Relaxed structures: InGa2N3

One point defect at a time was put into InGa2N3: N vacancy (site 2 of 6); N vacancy (site 3 of 6); Ga vacancy (site 1 of 4). The perfect cell has 36 atoms. Its lattice was held, and the atoms relaxed.

InGa2N3 (P3m1), relaxed in PBE (VASP):
{"group": "P3m1", "cell": {"a": 3.335, "c": 16.405}, "sites": [["Ga", "1a", 0, 0, 0.1672], ["Ga", "1b", "1/3", "2/3", 0.0096], ["Ga", "1b", "1/3", "2/3", 0.3247], ["Ga", "1b", "1/3", "2/3", 0.6671], ["In", "1a", 0, 0, 0.4957], ["In", "1a", 0, 0, 0.8381], ["N", "1a", 0, 0, 0.2872], ["N", "1a", 0, 0, 0.6297], ["N", "1a", 0, 0, 0.9721], ["N", "1b", "1/3", "2/3", 0.1296], ["N", "1b", "1/3", "2/3", 0.4433], ["N", "1b", "1/3", "2/3", 0.7857]]}

A neutral N vacancy (site 2 of 6) in InGa2N3 (P3m1), 36-atom cell, relaxed in PBE (VASP):
{"group": "P31m", "cell": {"a": 5.777, "c": 16.405}, "sites": [["Ga", "1a", 0, 0, 0.016], ["Ga", "1a", 0, 0, 0.3247], ["Ga", "1a", 0, 0, 0.6669], ["Ga", "2b", "1/3", "2/3", 0.0084], ["Ga", "2b", "1/3", "2/3", 0.3242], ["Ga", "2b", "1/3", "2/3", 0.6676], ["Ga", "3c", 0, 0.34, 0.1661], ["In", "3c", 0, 0.3315, 0.8387], ["In", "3c", 0, 0.3336, 0.4959], ["N", "1a", 0, 0, 0.4425], ["N", "1a", 0, 0, 0.7854], ["N", "2b", "1/3", "2/3", 0.1285], ["N", "2b", "1/3", "2/3", 0.4418], ["N", "2b", "1/3", "2/3", 0.7867], ["N", "3c", 0, 0.3314, 0.9742], ["N", "3c", 0, 0.3318, 0.2854], ["N", "3c", 0, 0.3338, 0.6297]]}

A neutral N vacancy (site 3 of 6) in InGa2N3 (P3m1), 36-atom cell, spin-polarized, relaxed in PBE (VASP):
{"group": "P31m", "cell": {"a": 5.777, "c": 16.405}, "sites": [["Ga", "1a", 0, 0, 0.1669], ["Ga", "2b", "1/3", "2/3", 0.1689], ["Ga", "3c", 0, 0.6483, 0.6647], ["Ga", "3c", 0, 0.6661, 0.0097], ["Ga", "3c", 0, 0.6725, 0.3266], ["In", "1a", 0, 0, 0.5143], ["In", "1a", 0, 0, 0.8378], ["In", "2b", "1/3", "2/3", 0.4911], ["In", "2b", "1/3", "2/3", 0.8371], ["N", "1a", 0, 0, 0.2863], ["N", "1a", 0, 0, 0.9717], ["N", "2b", "1/3", "2/3", 0.2897], ["N", "2b", "1/3", "2/3", 0.6261], ["N", "2b", "1/3", "2/3", 0.9709], ["N", "3c", 0, 0.6656, 0.13], ["N", "3c", 0, 0.668, 0.782], ["N", "3c", 0, 0.6806, 0.4456]]}

A neutral Ga vacancy (site 1 of 4) in InGa2N3 (P3m1), 36-atom cell, spin-polarized, relaxed in PBE (VASP):
{"group": "P31m", "cell": {"a": 5.777, "c": 16.405}, "sites": [["Ga", "2b", "1/3", "2/3", 0.1695], ["Ga", "3c", 0, 0.6626, 0.325], ["Ga", "3c", 0, 0.6634, 0.0086], ["Ga", "3c", 0, 0.6685, 0.6671], ["In", "1a", 0, 0, 0.4951], ["In", "1a", 0, 0, 0.8403], ["In", "2b", "1/3", "2/3", 0.4971], ["In", "2b", "1/3", "2/3", 0.8363], ["N", "1a", 0, 0, 0.3016], ["N", "1a", 0, 0, 0.6286], ["N", "1a", 0, 0, 0.9747], ["N", "2b", "1/3", "2/3", 0.2887], ["N", "2b", "1/3", "2/3", 0.6302], ["N", "2b", "1/3", "2/3", 0.9685], ["N", "3c", 0, 0.606, 0.1241], ["N", "3c", 0, 0.6645, 0.4441], ["N", "3c", 0, 0.6695, 0.785]]}
